Relaxed structures: Ir5Ni

Biaxial strain was applied to Ir5Ni in the (110) plane. Positive strain is tensile. Indices refer to the conventional cell of the ordered crystal (P4/mmm). On the cubic axes of the simpler crystal in which Ir and Ni aren't told apart, (110) is of the type {100}. The atoms and the rest of the lattice relaxed, so that the only stress is the imposed one.

Ir5Ni (P4/mmm), relaxed in BEEF-vdW (VASP):
{"group": "P4/mmm", "cell": {"a": 2.737, "c": 11.267}, "sites": [["Ir", "1a", 0, 0, 0], ["Ir", "2g", 0, 0, 0.3433], ["Ir", "2h", 0.5, 0.5, 0.1735], ["Ni", "1d", 0.5, 0.5, 0.5]]}

Ir5Ni (P4/mmm), relaxed in r2SCAN+SOC (our DFT code):
{"group": "P4/mmm", "cell": {"a": 2.71, "c": 11.128}, "sites": [["Ir", "1a", 0, 0, 0], ["Ir", "2g", 0, 0, 0.3445], ["Ir", "2h", 0.5, 0.5, 0.1739], ["Ni", "1d", 0.5, 0.5, 0.5]]}

Ir5Ni (P4/mmm), relaxed in HSE12 (our DFT code):
{"group": "P4/mmm", "cell": {"a": 2.696, "c": 11.012}, "sites": [["Ir", "1a", 0, 0, 0], ["Ir", "2g", 0, 0, 0.3444], ["Ir", "2h", 0.5, 0.5, 0.1746], ["Ni", "1d", 0.5, 0.5, 0.5]]}

Ir5Ni (P4/mmm), relaxed in vdW-DF (SIESTA):
{"group": "P4/mmm", "cell": {"a": 2.763, "c": 11.34}, "sites": [["Ir", "1a", 0, 0, 0], ["Ir", "2g", 0, 0, 0.3443], ["Ir", "2h", 0.5, 0.5, 0.1739], ["Ni", "1d", 0.5, 0.5, 0.5]]}

Ir5Ni (P4/mmm), -2% biaxial strain in the (110) plane, relaxed in r2SCAN (our DFT code):
{"group": "Cmmm", "cell": {"a": 3.754, "b": 3.895, "c": 10.903}, "sites": [["Ir", "2a", 0, 0, 0], ["Ir", "4k", 0, 0, 0.3461], ["Ir", "4l", 0, 0.5, 0.1745], ["Ni", "2c", 0, 0.5, 0.5]]}

Ir5Ni (P4/mmm), -2% biaxial strain in the (110) plane, relaxed in PBEsol (our DFT code):
{"group": "Cmmm", "cell": {"a": 3.74, "b": 3.88, "c": 10.876}, "sites": [["Ir", "2a", 0, 0, 0], ["Ir", "4k", 0, 0, 0.3456], ["Ir", "4l", 0, 0.5, 0.1744], ["Ni", "2c", 0, 0.5, 0.5]]}

Ir5Ni (P4/mmm), -2% biaxial strain in the (110) plane, relaxed in BEEF-vdW (VASP):
{"group": "Cmmm", "cell": {"a": 3.793, "b": 3.935, "c": 11.039}, "sites": [["Ir", "2a", 0, 0, 0], ["Ir", "4k", 0, 0, 0.3451], ["Ir", "4l", 0, 0.5, 0.1742], ["Ni", "2c", 0, 0.5, 0.5]]}

Ir5Ni (P4/mmm), -2% biaxial strain in the (110) plane, relaxed in HSE12 (our DFT code):
{"group": "Cmmm", "cell": {"a": 3.736, "b": 3.87, "c": 10.793}, "sites": [["Ir", "2a", 0, 0, 0], ["Ir", "4k", 0, 0, 0.3462], ["Ir", "4l", 0, 0.5, 0.1752], ["Ni", "2c", 0, 0.5, 0.5]]}

Ir5Ni (P4/mmm), -2% biaxial strain in the (110) plane, relaxed in HSE06 (our DFT code):
{"group": "Cmmm", "cell": {"a": 3.744, "b": 3.877, "c": 10.81}, "sites": [["Ir", "2a", 0, 0, 0], ["Ir", "4k", 0, 0, 0.3462], ["Ir", "4l", 0, 0.5, 0.175], ["Ni", "2c", 0, 0.5, 0.5]]}

Ir5Ni (P4/mmm), -2% biaxial strain in the (110) plane, relaxed in vdW-DF (SIESTA):
{"group": "Cmmm", "cell": {"a": 3.83, "b": 3.977, "c": 11.114}, "sites": [["Ir", "2a", 0, 0, 0], ["Ir", "4k", 0, 0, 0.3457], ["Ir", "4l", 0, 0.5, 0.1744], ["Ni", "2c", 0, 0.5, 0.5]]}

Ir5Ni (P4/mmm), -1% biaxial strain in the (110) plane, relaxed in r2SCAN (our DFT code):
{"group": "Cmmm", "cell": {"a": 3.793, "b": 3.864, "c": 11.015}, "sites": [["Ir", "2a", 0, 0, 0], ["Ir", "4k", 0, 0, 0.3452], ["Ir", "4l", 0, 0.5, 0.1742], ["Ni", "2c", 0, 0.5, 0.5]]}

Ir5Ni (P4/mmm), -1% biaxial strain in the (110) plane, relaxed in PBEsol (our DFT code):
{"group": "Cmmm", "cell": {"a": 3.778, "b": 3.848, "c": 10.987}, "sites": [["Ir", "2a", 0, 0, 0], ["Ir", "4k", 0, 0, 0.3447], ["Ir", "4l", 0, 0.5, 0.1741], ["Ni", "2c", 0, 0.5, 0.5]]}

Ir5Ni (P4/mmm), -1% biaxial strain in the (110) plane, relaxed in BEEF-vdW (VASP):
{"group": "Cmmm", "cell": {"a": 3.832, "b": 3.902, "c": 11.152}, "sites": [["Ir", "2a", 0, 0, 0], ["Ir", "4k", 0, 0, 0.3442], ["Ir", "4l", 0, 0.5, 0.1738], ["Ni", "2c", 0, 0.5, 0.5]]}

Ir5Ni (P4/mmm), -1% biaxial strain in the (110) plane, relaxed in HSE12 (our DFT code):
{"group": "Cmmm", "cell": {"a": 3.774, "b": 3.841, "c": 10.903}, "sites": [["Ir", "2a", 0, 0, 0], ["Ir", "4k", 0, 0, 0.3453], ["Ir", "4l", 0, 0.5, 0.1749], ["Ni", "2c", 0, 0.5, 0.5]]}

Ir5Ni (P4/mmm), -1% biaxial strain in the (110) plane, relaxed in HSE06 (our DFT code):
{"group": "Cmmm", "cell": {"a": 3.782, "b": 3.847, "c": 10.921}, "sites": [["Ir", "2a", 0, 0, 0], ["Ir", "4k", 0, 0, 0.3453], ["Ir", "4l", 0, 0.5, 0.1747], ["Ni", "2c", 0, 0.5, 0.5]]}

Ir5Ni (P4/mmm), -1% biaxial strain in the (110) plane, relaxed in vdW-DF (SIESTA):
{"group": "Cmmm", "cell": {"a": 3.869, "b": 3.942, "c": 11.228}, "sites": [["Ir", "2a", 0, 0, 0], ["Ir", "4k", 0, 0, 0.3449], ["Ir", "4l", 0, 0.5, 0.1741], ["Ni", "2c", 0, 0.5, 0.5]]}

Ir5Ni (P4/mmm), +1% biaxial strain in the (110) plane, relaxed in r2SCAN (our DFT code):
{"group": "Cmmm", "cell": {"a": 3.801, "b": 3.869, "c": 11.237}, "sites": [["Ir", "2a", 0, 0, 0], ["Ir", "4k", 0, 0, 0.3434], ["Ir", "4l", 0, 0.5, 0.1736], ["Ni", "2c", 0, 0.5, 0.5]]}

Ir5Ni (P4/mmm), +1% biaxial strain in the (110) plane, relaxed in PBEsol (our DFT code):
{"group": "Cmmm", "cell": {"a": 3.785, "b": 3.854, "c": 11.209}, "sites": [["Ir", "2a", 0, 0, 0], ["Ir", "4k", 0, 0, 0.3429], ["Ir", "4l", 0, 0.5, 0.1734], ["Ni", "2c", 0, 0.5, 0.5]]}

Ir5Ni (P4/mmm), +1% biaxial strain in the (110) plane, relaxed in BEEF-vdW (VASP):
{"group": "Cmmm", "cell": {"a": 3.841, "b": 3.909, "c": 11.377}, "sites": [["Ir", "2a", 0, 0, 0], ["Ir", "4k", 0, 0, 0.3424], ["Ir", "4l", 0, 0.5, 0.1732], ["Ni", "2c", 0, 0.5, 0.5]]}

Ir5Ni (P4/mmm), +1% biaxial strain in the (110) plane, relaxed in HSE12 (our DFT code):
{"group": "Cmmm", "cell": {"a": 3.785, "b": 3.85, "c": 11.123}, "sites": [["Ir", "2a", 0, 0, 0], ["Ir", "4k", 0, 0, 0.3434], ["Ir", "4l", 0, 0.5, 0.1743], ["Ni", "2c", 0, 0.5, 0.5]]}

Ir5Ni (P4/mmm), +1% biaxial strain in the (110) plane, relaxed in HSE06 (our DFT code):
{"group": "Cmmm", "cell": {"a": 3.79, "b": 3.858, "c": 11.141}, "sites": [["Ir", "2a", 0, 0, 0], ["Ir", "4k", 0, 0, 0.3433], ["Ir", "4l", 0, 0.5, 0.1741], ["Ni", "2c", 0, 0.5, 0.5]]}

Ir5Ni (P4/mmm), +1% biaxial strain in the (110) plane, relaxed in vdW-DF (SIESTA):
{"group": "Cmmm", "cell": {"a": 3.874, "b": 3.947, "c": 11.455}, "sites": [["Ir", "2a", 0, 0, 0], ["Ir", "4k", 0, 0, 0.3435], ["Ir", "4l", 0, 0.5, 0.1736], ["Ni", "2c", 0, 0.5, 0.5]]}

Ir5Ni (P4/mmm), +2% biaxial strain in the (110) plane, relaxed in r2SCAN (our DFT code):
{"group": "Cmmm", "cell": {"a": 3.771, "b": 3.908, "c": 11.348}, "sites": [["Ir", "2a", 0, 0, 0], ["Ir", "4k", 0, 0, 0.3426], ["Ir", "4l", 0, 0.5, 0.1733], ["Ni", "2c", 0, 0.5, 0.5]]}

Ir5Ni (P4/mmm), +2% biaxial strain in the (110) plane, relaxed in PBEsol (our DFT code):
{"group": "Cmmm", "cell": {"a": 3.755, "b": 3.892, "c": 11.32}, "sites": [["Ir", "2a", 0, 0, 0], ["Ir", "4k", 0, 0, 0.342], ["Ir", "4l", 0, 0.5, 0.1731], ["Ni", "2c", 0, 0.5, 0.5]]}

Ir5Ni (P4/mmm), +2% biaxial strain in the (110) plane, relaxed in BEEF-vdW (VASP):
{"group": "Cmmm", "cell": {"a": 3.811, "b": 3.948, "c": 11.49}, "sites": [["Ir", "2a", 0, 0, 0], ["Ir", "4k", 0, 0, 0.3415], ["Ir", "4l", 0, 0.5, 0.1728], ["Ni", "2c", 0, 0.5, 0.5]]}

Ir5Ni (P4/mmm), +2% biaxial strain in the (110) plane, relaxed in r2SCAN+SOC (our DFT code):
{"group": "Cmmm", "cell": {"a": 3.772, "b": 3.91, "c": 11.351}, "sites": [["Ir", "2a", 0, 0, 0], ["Ir", "4k", 0, 0, 0.3427], ["Ir", "4l", 0, 0.5, 0.1732], ["Ni", "2c", 0, 0.5, 0.5]]}

Ir5Ni (P4/mmm), +2% biaxial strain in the (110) plane, relaxed in HSE12 (our DFT code):
{"group": "Cmmm", "cell": {"a": 3.757, "b": 3.888, "c": 11.233}, "sites": [["Ir", "2a", 0, 0, 0], ["Ir", "4k", 0, 0, 0.3423], ["Ir", "4l", 0, 0.5, 0.174], ["Ni", "2c", 0, 0.5, 0.5]]}

Ir5Ni (P4/mmm), +2% biaxial strain in the (110) plane, relaxed in HSE06 (our DFT code):
{"group": "Cmmm", "cell": {"a": 3.762, "b": 3.896, "c": 11.252}, "sites": [["Ir", "2a", 0, 0, 0], ["Ir", "4k", 0, 0, 0.3423], ["Ir", "4l", 0, 0.5, 0.1737], ["Ni", "2c", 0, 0.5, 0.5]]}

Ir5Ni (P4/mmm), +2% biaxial strain in the (110) plane, relaxed in vdW-DF (SIESTA):
{"group": "Cmmm", "cell": {"a": 3.84, "b": 3.986, "c": 11.568}, "sites": [["Ir", "2a", 0, 0, 0], ["Ir", "4k", 0, 0, 0.343], ["Ir", "4l", 0, 0.5, 0.1733], ["Ni", "2c", 0, 0.5, 0.5]]}

Ir5Ni (P4/mmm), +2% biaxial strain in the (110) plane, other dimensions held, relaxed in r2SCAN (our DFT code):
{"group": "Cmmm", "cell": {"a": 3.831, "b": 3.908, "c": 11.348}, "sites": [["Ir", "2a", 0, 0, 0], ["Ir", "4k", 0, 0, 0.3423], ["Ir", "4l", 0, 0.5, 0.1733], ["Ni", "2c", 0, 0.5, 0.5]]}

Ir5Ni (P4/mmm), +2% biaxial strain in the (110) plane, other dimensions held, relaxed in PBEsol (our DFT code):
{"group": "Cmmm", "cell": {"a": 3.816, "b": 3.892, "c": 11.32}, "sites": [["Ir", "2a", 0, 0, 0], ["Ir", "4k", 0, 0, 0.3417], ["Ir", "4l", 0, 0.5, 0.1731], ["Ni", "2c", 0, 0.5, 0.5]]}

Ir5Ni (P4/mmm), +2% biaxial strain in the (110) plane, other dimensions held, relaxed in BEEF-vdW (VASP):
{"group": "Cmmm", "cell": {"a": 3.871, "b": 3.948, "c": 11.49}, "sites": [["Ir", "2a", 0, 0, 0], ["Ir", "4k", 0, 0, 0.3412], ["Ir", "4l", 0, 0.5, 0.1728], ["Ni", "2c", 0, 0.5, 0.5]]}

Ir5Ni (P4/mmm), +2% biaxial strain in the (110) plane, other dimensions held, relaxed in HSE12 (our DFT code):
{"group": "Cmmm", "cell": {"a": 3.812, "b": 3.888, "c": 11.233}, "sites": [["Ir", "2a", 0, 0, 0], ["Ir", "4k", 0, 0, 0.3421], ["Ir", "4l", 0, 0.5, 0.174], ["Ni", "2c", 0, 0.5, 0.5]]}

Ir5Ni (P4/mmm), +2% biaxial strain in the (110) plane, other dimensions held, relaxed in HSE06 (our DFT code):
{"group": "Cmmm", "cell": {"a": 3.82, "b": 3.896, "c": 11.252}, "sites": [["Ir", "2a", 0, 0, 0], ["Ir", "4k", 0, 0, 0.3421], ["Ir", "4l", 0, 0.5, 0.1738], ["Ni", "2c", 0, 0.5, 0.5]]}

Ir5Ni (P4/mmm), +2% biaxial strain in the (110) plane, other dimensions held, relaxed in vdW-DF (SIESTA):
{"group": "Cmmm", "cell": {"a": 3.908, "b": 3.986, "c": 11.568}, "sites": [["Ir", "2a", 0, 0, 0], ["Ir", "4k", 0, 0, 0.3427], ["Ir", "4l", 0, 0.5, 0.1733], ["Ni", "2c", 0, 0.5, 0.5]]}
